Relaxed structures: Hf2Cu

Films of Hf2Cu with (110) faces were cut to different thicknesses. Each has the bulk's composition, and bare surfaces. The in-plane lattice was held at the bulk's, and all atoms relaxed.

The (110) surface of Hf2Cu (I4/mmm), 4.4 Å film, relaxed in LDA (GPAW):
6
Lattice="4.3997 0 0 -2.1999 5.4282 0 0 0 15.1985" pbc="T T F"
Hf 0 1.695 6.587
Hf 2.2 3.734 6.587
Cu 2.2 0 6.707
Cu 0 0 8.492
Hf 2.2 1.695 8.611
Hf 0 3.734 8.611

The (110) surface of Hf2Cu (I4/mmm), 6.6 Å film, relaxed in LDA (GPAW):
9
Lattice="4.3997 0 0 -2.1999 5.4282 0 0 0 17.397" pbc="T T F"
Hf 0 1.622 6.558
Hf 2.2 3.807 6.558
Cu 2.2 0 6.663
Cu 0 0 8.699
Hf 2.2 1.709 8.699
Hf 0 3.719 8.699
Cu 2.2 0 10.734
Hf 0 1.622 10.839
Hf 2.2 3.807 10.839

The (110) surface of Hf2Cu (I4/mmm), 8.8 Å film, relaxed in LDA (GPAW):
12
Lattice="4.3997 0 0 -2.1999 5.4282 0 0 0 19.5955" pbc="T T F"
Cu 2.2 0 6.64
Hf 0 1.619 6.572
Hf 2.2 3.809 6.572
Cu 0 0 8.705
Hf 2.2 1.709 8.669
Hf 0 3.719 8.669
Cu 2.2 0 10.891
Hf 0 1.709 10.926
Hf 2.2 3.719 10.926
Cu 0 0 12.956
Hf 2.2 1.619 13.024
Hf 0 3.809 13.024

The (110) surface of Hf2Cu (I4/mmm), 11.0 Å film, relaxed in LDA (GPAW):
15
Lattice="4.3997 0 0 -2.1999 5.4282 0 0 0 21.7941" pbc="T T F"
Cu 2.2 0 6.638
Hf 0 1.625 6.574
Hf 2.2 3.803 6.574
Cu 0 0 8.696
Hf 2.2 1.698 8.684
Hf 0 3.73 8.684
Cu 2.2 0 10.897
Hf 0 1.689 10.897
Hf 2.2 3.739 10.897
Cu 0 0 13.098
Hf 2.2 1.698 13.11
Hf 0 3.73 13.11
Cu 2.2 0 15.156
Hf 0 1.625 15.22
Hf 2.2 3.803 15.22
